Relaxed structures: Na2Tl3Br5

The outermost plane of Tl on both faces of a (100) film of Na2Tl3Br5 was replaced by Ag, In or Cs. The film has 20 atoms in its cell. They relaxed, at the in-plane lattice that an earlier step gave it.

A (100) film of Na2Tl3Br5, about 13 Å thick (on the ordered crystal's own axes), relaxed in PBEsol:
20
Lattice="11.1811 0 0 0 4.4451 0 0 0 24.6299" pbc="T T F"
Tl 11.073 2.223 6.63
Br 6.279 2.223 6.767
Br 1.482 0 7.89
Na 7.427 0 8.046
Tl 3.977 2.223 8.694
Br 9.433 2.223 9.151
Br 5.634 0 10.322
Na 11.147 0 10.487
Br 1.576 2.223 11.627
Tl 7.551 2.223 11.815
Tl 3.571 0 12.815
Br 9.546 0 13.003
Na 11.157 2.223 14.143
Br 5.488 2.223 14.308
Br 1.69 0 15.479
Tl 7.145 0 15.936
Na 3.695 2.223 16.584
Br 9.64 2.223 16.74
Br 4.843 0 17.863
Tl 0.05 0 18

A (100) film of Na2Tl3Br5, about 13 Å thick (on the ordered crystal's own axes), relaxed in r2SCAN:
20
Lattice="11.1811 0 0 0 4.4451 0 0 0 24.6299" pbc="T T F"
Tl 10.792 2.223 6.529
Br 6.678 2.223 6.555
Br 1.337 0 7.741
Na 7.593 0 8.047
Tl 4.08 2.223 8.231
Br 9.449 2.223 9.276
Br 5.557 0 10.065
Na 0.017 0 10.48
Br 1.626 2.223 11.632
Tl 7.447 2.223 11.857
Tl 3.675 0 12.773
Br 9.496 0 12.997
Na 11.105 2.223 14.149
Br 5.565 2.223 14.565
Br 1.673 0 15.354
Tl 7.042 0 16.399
Na 3.529 2.223 16.583
Br 9.785 2.223 16.889
Tl 0.33 0 18.101
Br 4.444 0 18.075

A (100) film of Na2Tl3Br5, about 13 Å thick (on the ordered crystal's own axes), with Ag for the outermost Tl, relaxed in PBEsol:
20
Lattice="11.1811 0 0 0 4.4451 0 0 0 24.3687" pbc="T T F"
Br 6.431 2.223 6.557
Br 1.727 0 7.565
Na 7.675 0 7.716
Ag 0.785 2.223 8.446
Tl 4.186 2.223 8.425
Br 9.415 2.223 9.181
Br 5.876 0 10.145
Na 10.938 0 10.511
Br 1.554 2.223 11.284
Tl 7.465 2.223 11.817
Tl 3.657 0 12.552
Br 9.568 0 13.085
Na 0.184 2.223 13.857
Br 5.246 2.223 14.224
Br 1.707 0 15.188
Tl 6.936 0 15.944
Ag 10.337 0 15.922
Na 3.447 2.223 16.653
Br 9.396 2.223 16.803
Br 4.691 0 17.812

A (100) film of Na2Tl3Br5, about 13 Å thick (on the ordered crystal's own axes), with Ag for the outermost Tl, relaxed in r2SCAN:
20
Lattice="11.1811 0 0 0 4.4451 0 0 0 24.3687" pbc="T T F"
Br 6.487 2.223 6.41
Br 1.701 0 7.359
Na 7.698 0 7.63
Ag 0.697 2.223 8.251
Tl 4.195 2.223 8.262
Br 9.372 2.223 9.171
Br 5.916 0 10.051
Na 10.902 0 10.506
Br 1.52 2.223 11.235
Tl 7.437 2.223 11.87
Tl 3.685 0 12.499
Br 9.602 0 13.133
Na 0.22 2.223 13.862
Br 5.206 2.223 14.318
Br 1.75 0 15.197
Tl 6.927 0 16.107
Ag 10.425 0 16.118
Na 3.424 2.223 16.739
Br 9.422 2.223 17.009
Br 4.635 0 17.959

A (100) film of Na2Tl3Br5, about 13 Å thick (on the ordered crystal's own axes), with In for the outermost Tl, relaxed in PBEsol:
20
Lattice="11.1811 0 0 0 4.4451 0 0 0 24.3687" pbc="T T F"
In 11.074 2.223 6.545
Br 6.255 2.223 6.653
Br 1.443 0 7.769
Na 7.437 0 7.885
Tl 3.973 2.223 8.571
Br 9.461 2.223 9.007
Br 5.638 0 10.189
Na 11.151 0 10.371
Br 1.579 2.223 11.506
Tl 7.544 2.223 11.677
Tl 3.578 0 12.691
Br 9.543 0 12.863
Na 11.152 2.223 13.998
Br 5.484 2.223 14.18
Br 1.661 0 15.361
Tl 7.149 0 15.798
Na 3.685 2.223 16.484
Br 9.679 2.223 16.599
Br 4.867 0 17.716
In 0.049 0 17.824

A (100) film of Na2Tl3Br5, about 13 Å thick (on the ordered crystal's own axes), with In for the outermost Tl, relaxed in r2SCAN:
20
Lattice="11.1811 0 0 0 4.4451 0 0 0 24.3687" pbc="T T F"
In 10.883 2.223 6.421
Br 6.326 2.223 6.494
Br 1.295 0 7.652
Na 7.449 0 7.805
Tl 3.947 2.223 8.36
Br 9.412 2.223 9.002
Br 5.621 0 10.058
Na 11.124 0 10.342
Br 1.563 2.223 11.465
Tl 7.503 2.223 11.71
Tl 3.619 0 12.659
Br 9.559 0 12.903
Na 11.179 2.223 14.026
Br 5.501 2.223 14.311
Br 1.71 0 15.366
Tl 7.175 0 16.008
Na 3.673 2.223 16.564
Br 9.827 2.223 16.717
In 0.239 0 17.948
Br 4.796 0 17.875

A (100) film of Na2Tl3Br5, about 13 Å thick (on the ordered crystal's own axes), with Cs for the outermost Tl, relaxed in PBEsol:
20
Lattice="11.1811 0 0 0 4.4451 0 0 0 24.3687" pbc="T T F"
Cs 10.673 2.223 6.167
Br 7.094 2.223 6.395
Br 1.638 0 7.598
Na 7.648 0 8.123
Tl 4.102 2.223 8.075
Br 9.508 2.223 9.324
Br 5.493 0 9.927
Na 0.12 0 10.365
Br 1.711 2.223 11.536
Tl 7.431 2.223 11.714
Tl 3.691 0 12.655
Br 9.411 0 12.833
Na 11.002 2.223 14.003
Br 5.629 2.223 14.442
Br 1.614 0 15.045
Na 3.474 2.223 16.245
Tl 7.02 0 16.293
Br 9.485 2.223 16.77
Br 4.028 0 17.974
Cs 0.449 0 18.201

A (100) film of Na2Tl3Br5, about 13 Å thick (on the ordered crystal's own axes), with Cs for the outermost Tl, relaxed in r2SCAN:
20
Lattice="11.1811 0 0 0 4.4451 0 0 0 24.3687" pbc="T T F"
Cs 10.637 2.223 5.995
Br 7.074 2.223 6.226
Br 1.572 0 7.557
Na 7.632 0 8.001
Tl 4.061 2.223 7.972
Br 9.45 2.223 9.235
Br 5.507 0 9.838
Na 0.065 0 10.323
Br 1.667 2.223 11.5
Tl 7.423 2.223 11.728
Tl 3.699 0 12.64
Br 9.455 0 12.868
Na 11.057 2.223 14.046
Br 5.615 2.223 14.531
Br 1.672 0 15.133
Tl 7.062 0 16.397
Na 3.491 2.223 16.367
Br 9.55 2.223 16.812
Br 4.048 0 18.142
Cs 0.486 0 18.374
